Relaxed structures: Pb5Sn3SSe7

In Pb5Sn3SSe7, one Sn atom in 6 (next to 2 S and 4 Se) was replaced by Al or Ga. All runs used one cell of 32 atoms, in which the atoms and the lattice relaxed.

Pb5Sn3SSe7 (Pm), relaxed in HSE06:
{"group": "Pm", "cell": {"a": 7.552, "b": 4.294, "c": 14.317, "beta": 100.65}, "sites": [["Pb", "1a", 0.2466, 0, 0.7508], ["Pb", "1a", 0.4873, 0, 0.4943], ["Pb", "1a", 0.9907, 0, 0.0044], ["Pb", "1b", 0.7438, 0.5, 0.7533], ["Pb", "1b", 0.9932, 0.5, 0.4965], ["S", "1a", 0.141, 0, 0.3659], ["Se", "1a", 0.3911, 0, 0.1251], ["Se", "1a", 0.6341, 0, 0.8753], ["Se", "1a", 0.886, 0, 0.6179], ["Se", "1b", 0.1409, 0.5, 0.8798], ["Se", "1b", 0.3842, 0.5, 0.6235], ["Se", "1b", 0.6299, 0.5, 0.3691], ["Se", "1b", 0.8812, 0.5, 0.1305], ["Sn", "1a", 0.734, 0, 0.249], ["Sn", "1b", 0.2276, 0.5, 0.2579], ["Sn", "1b", 0.4883, 0.5, 0.0067]]}

Al substituting for Sn (next to 2 S and 4 Se) in Pb5Sn3SSe7 (Pm), 1 in 6, relaxed in r2SCAN (doubtful: the result may have an error that comes from the set-up or the analysis):
32
Lattice="0 -8.7831 0 -7.4156 -4.3916 0.0159 2.5013 -4.3916 -14.1075" pbc="T T T"
Sn -1.37 -10.979 -14.06
Se 1.247 -10.979 -12.362
Se 1.129 -6.587 -12.442
Se -2.496 -13.023 -12.337
Se -2.496 -8.935 -12.337
Pb -3.703 -15.37 -10.615
Pb -0.001 -13.153 -10.567
Pb -3.645 -10.979 -10.606
Pb -0.001 -8.805 -10.567
Se -1.199 -6.587 -8.776
Se -4.923 -13.312 -8.737
Se -1.165 -10.979 -8.651
Se -4.923 -8.645 -8.737
Pb -6.102 -10.979 -7.082
Pb -6.107 -6.587 -7.092
Pb -2.386 -8.719 -6.895
Pb -2.386 -4.456 -6.895
S 0.016 -8.492 -5.257
S 0.016 -4.683 -5.257
Se -3.686 -10.979 -5.127
Se -3.099 -6.587 -4.743
Al -0.698 -6.587 -4.23
Sn -4.959 -13.156 -3.496
Sn -4.959 -8.802 -3.496
Sn -1.398 -10.979 -3.369
Se -6.687 -10.979 -2.206
Se -2.611 -8.999 -1.742
Se -6.135 -6.587 -1.726
Se -2.611 -4.176 -1.742
Pb -0.078 -8.756 -0.082
Pb -0.078 -4.419 -0.082
Sn -3.633 -2.196 -0.047

Al substituting for Sn (next to 2 S and 4 Se) in Pb5Sn3SSe7 (Pm), 1 in 6, relaxed in PBEsol (doubtful: the result may have an error that comes from the set-up or the analysis):
32
Lattice="0 -8.5656 0 -7.333 -4.2828 0.024 2.4893 -4.2828 -13.9362" pbc="T T T"
Se 1.142 -6.424 -12.266
Se -2.428 -12.772 -12.213
Se 1.214 -10.707 -12.234
Se -2.428 -8.642 -12.213
Pb -3.618 -14.99 -10.502
Pb -3.601 -10.707 -10.502
Pb 0.006 -12.837 -10.439
Pb 0.006 -8.577 -10.439
Se -1.206 -6.424 -8.667
Se -4.872 -12.92 -8.605
Se -4.872 -8.494 -8.605
Se -1.158 -10.707 -8.547
Pb -6.039 -6.424 -6.966
Pb -6.059 -10.707 -6.93
Pb -2.385 -8.524 -6.821
Pb -2.385 -4.324 -6.821
Se -3.649 -10.707 -5.08
S -0.039 -8.361 -5.088
S -0.039 -4.487 -5.088
Se -3.154 -6.424 -4.715
Al -0.759 -6.424 -4.068
Sn -4.894 -12.838 -3.452
Sn -4.894 -8.576 -3.452
Sn -1.263 -2.141 -3.397
Se -6.548 -10.707 -2.097
Se -2.54 -8.683 -1.746
Se -6.079 -6.424 -1.744
Se -2.54 -4.166 -1.746
Sn -3.608 -10.707 -0.076
Pb -0.051 -8.551 -0.082
Pb -0.051 -4.298 -0.082
Sn -3.689 -6.424 -0.041

Al substituting for Sn (next to 2 S and 4 Se) in Pb5Sn3SSe7 (Pm), 1 in 6, relaxed in HSE06 (doubtful: the result may have an error that comes from the set-up or the analysis):
32
Lattice="0 -8.7233 0 -7.4184 -4.3617 0.0395 2.5471 -4.3617 -14.1941" pbc="T T T"
Sn -1.35 -10.904 -14.121
Se 1.171 -6.542 -12.525
Se -2.464 -12.944 -12.395
Se 1.273 -10.904 -12.419
Se -2.464 -8.864 -12.395
Pb -3.686 -15.266 -10.654
Pb 0.044 -13.056 -10.633
Pb -3.605 -10.904 -10.649
Pb 0.044 -8.752 -10.633
Se -4.892 -13.214 -8.775
Se -4.892 -8.594 -8.775
Se -1.181 -6.542 -8.815
Se -1.123 -10.904 -8.713
Pb -6.098 -10.904 -7.097
Pb -6.068 -6.542 -7.143
Pb -2.34 -8.654 -6.937
Pb -2.34 -4.431 -6.937
S 0.042 -8.439 -5.294
S 0.042 -4.646 -5.294
Se -3.683 -10.904 -5.142
Se -3.066 -6.542 -4.771
Al -0.67 -6.542 -4.265
Sn -4.94 -13.05 -3.503
Sn -4.94 -8.759 -3.503
Sn -1.419 -10.904 -3.352
Se -6.67 -10.904 -2.212
Se -2.628 -8.931 -1.734
Se -6.157 -6.542 -1.697
Se -2.628 -4.154 -1.734
Pb -0.076 -8.714 -0.067
Pb -0.076 -4.371 -0.067
Sn -3.65 -2.181 -0.028

Ga substituting for Sn (next to 2 S and 4 Se) in Pb5Sn3SSe7 (Pm), 1 in 6, relaxed in r2SCAN:
32
Lattice="0 -8.5959 0 -7.4696 -4.298 0.0116 2.5117 -4.298 -14.062" pbc="T T T"
Se -2.421 -12.978 -12.352
Se -2.421 -8.511 -12.352
Se 1.254 -10.745 -12.325
Se 1.296 -6.447 -12.334
Pb -3.695 -15.043 -10.605
Pb -3.71 -10.745 -10.589
Pb 0.016 -8.586 -10.564
Pb 0.016 -4.307 -10.564
Se -4.912 -12.82 -8.695
Se -1.18 -10.745 -8.743
Se -4.912 -8.669 -8.695
Se -1.213 -6.447 -8.732
Pb -6.207 -10.745 -6.97
Pb -2.452 -8.591 -6.946
Pb -2.452 -4.303 -6.946
Pb 1.231 -2.149 -6.923
Se -3.704 -10.745 -5.172
S 0.071 -8.741 -5.158
S 0.071 -4.153 -5.158
Se -3.65 -6.447 -5.118
Sn -1.091 -2.149 -3.679
Sn -5.116 -12.88 -3.579
Sn -5.116 -8.609 -3.579
Ga -1.602 -6.447 -3.311
Se -6.156 -10.745 -1.789
Se -2.525 -8.525 -1.781
Se -6.168 -6.447 -1.799
Se -2.525 -4.369 -1.781
Sn -3.818 -10.745 -0.16
Pb -0.043 -8.595 -0.074
Sn -3.701 -6.447 -0.147
Pb -0.043 -4.299 -0.074

Ga substituting for Sn (next to 2 S and 4 Se) in Pb5Sn3SSe7 (Pm), 1 in 6, relaxed in PBEsol:
32
Lattice="0 -8.4795 0 -7.3165 -4.2397 0.0043 2.4468 -4.2397 -13.8885" pbc="T T T"
Se -2.393 -12.726 -12.241
Se 1.185 -10.599 -12.202
Se -2.393 -8.473 -12.241
Se 1.171 -6.36 -12.218
Pb -3.655 -14.839 -10.437
Pb -3.655 -10.599 -10.446
Pb 0.014 -8.478 -10.403
Pb 0.014 -4.241 -10.403
Se -4.86 -12.707 -8.61
Se -1.217 -10.599 -8.648
Se -4.86 -8.492 -8.61
Se -1.223 -6.36 -8.648
Pb -2.379 -8.473 -6.833
Pb -6.111 -6.36 -6.769
Pb 1.175 -6.36 -6.81
Pb -2.379 -4.247 -6.833
Se -3.651 -10.599 -5.117
S -0.004 -8.5 -5.097
Se -3.611 -6.36 -5.089
S -0.004 -4.219 -5.097
Sn -4.926 -12.721 -3.5
Sn -4.926 -8.478 -3.5
Ga -1.196 -6.36 -3.455
Sn -1.164 -2.12 -3.515
Se -6.093 -10.599 -1.82
Se -2.473 -8.471 -1.823
Se -6.063 -6.36 -1.797
Se -2.473 -4.248 -1.823
Sn -3.662 -10.599 -0.169
Pb -0.019 -8.474 -0.066
Sn -3.641 -6.36 -0.088
Pb -0.019 -4.245 -0.066

Ga substituting for Sn (next to 2 S and 4 Se) in Pb5Sn3SSe7 (Pm), 1 in 6, relaxed in HSE06:
32
Lattice="0 -8.6262 0 -7.4372 -4.3131 0.0191 2.515 -4.3131 -14.0487" pbc="T T T"
Se -2.406 -13.034 -12.352
Se -2.406 -8.532 -12.352
Se 1.249 -10.783 -12.323
Se 1.243 -6.47 -12.343
Pb -3.656 -15.096 -10.604
Pb -3.708 -10.783 -10.54
Pb 0.025 -8.62 -10.539
Pb 0.025 -4.319 -10.539
Se -4.891 -12.855 -8.705
Se -1.185 -10.783 -8.746
Se -4.891 -8.71 -8.705
Se -1.208 -6.47 -8.733
Pb -6.142 -10.783 -6.978
Pb -2.407 -8.626 -6.925
Pb -6.189 -6.47 -6.864
Pb -2.407 -4.314 -6.925
Se -3.684 -10.783 -5.178
S 0.062 -8.799 -5.179
S 0.062 -4.14 -5.179
Se -3.619 -6.47 -5.118
Sn -1.058 -2.157 -3.687
Sn -5.045 -12.938 -3.553
Sn -5.045 -8.627 -3.553
Ga -1.507 -6.47 -3.246
Se -6.182 -10.783 -1.799
Se -2.533 -8.559 -1.766
Se -6.146 -6.47 -1.803
Se -2.533 -4.38 -1.766
Sn -3.836 -10.783 -0.121
Pb -0.045 -8.632 -0.057
Sn -3.677 -6.47 -0.142
Pb -0.045 -4.308 -0.057
